Computed properties of Yb6NbO12 (R-3)

This crystal was built from Y6NbO12 (R-3) by replacing Y by Yb.

Method
Structure relaxed by r2SCAN in our DFT code. Relaxed separately: the hybrid HSE06 (our DFT code).

Computing times, on virtual CPUs of a shared AMD EPYC server
Method | k-points | One run
r2SCAN (our DFT code) | 5×5×5 | 2.8 min on 1 CPU
r2SCAN (our DFT code, second run) | 5×5×5 | 1.7 min on 1 CPU
HSE06 (our DFT code) | 5×5×5 | 5.2 min on 16 CPUs
One run is the wall time to compute the 19-atom cell from scratch, at fixed geometry with those k-points, plus any analysis of its bands, orbitals and charges, which differs between methods.

HSE06 tends to make a metal's bands too wide and its moments too large, so a GGA is often nearer to measurement. The density of states is a broadened average over interpolated bands, and can be 20% or more from the value at the Fermi level itself.

Structure
The crystal is trigonal (R-3). Its primitive cell in extended XYZ format, in Å:
19
Lattice="4.8022 2.7726 3.0601 -4.8022 2.7726 3.0601 0 -5.5451 3.0601" pbc="T T T"
O -1.23 1.562 5.513
O 1.23 -1.562 3.667
O 1.968 0.284 5.513
O -1.968 -0.284 3.667
O -0.738 -1.846 5.513
O 0.738 1.846 3.667
O -1.124 -4.259 4.09
O 1.124 4.259 5.091
O -3.127 3.103 4.09
O 3.127 -3.103 5.091
O 4.251 1.156 4.09
O -4.251 -1.156 5.091
Yb -1.461 1.757 3.208
Yb 1.461 -1.757 5.972
Yb 2.253 0.387 3.208
Yb -2.253 -0.387 5.972
Yb -0.791 -2.144 3.208
Yb 0.791 2.144 5.972
Nb 0 0 0

Properties
Formation energy (eV/atom): r2SCAN gives −3.151, HSE06 gives −2.592
Volume per atom (Å³): r2SCAN gives 12.87, HSE06 gives 12.90
Density of states within 0.4 eV of E_F (states/eV per atom): r2SCAN gives 2.37, HSE06 gives 0.58

It has no band gap in r2SCAN. It has none in HSE06 either. In VASP, PBEsol gives a formation energy of −3.545 eV/atom (while in our DFT code it gives −2.934 eV/atom) and a density of states within 0.4 eV of E_F of 0.50 states/eV per atom (while in our DFT code it gives 3.27 states/eV per atom). PBEsol in our DFT code disagrees on the density of states within 0.4 eV of E_F, giving 3.27 states/eV per atom.

Stability
At 0 K, r2SCAN finds no imaginary vibration at the zone centre.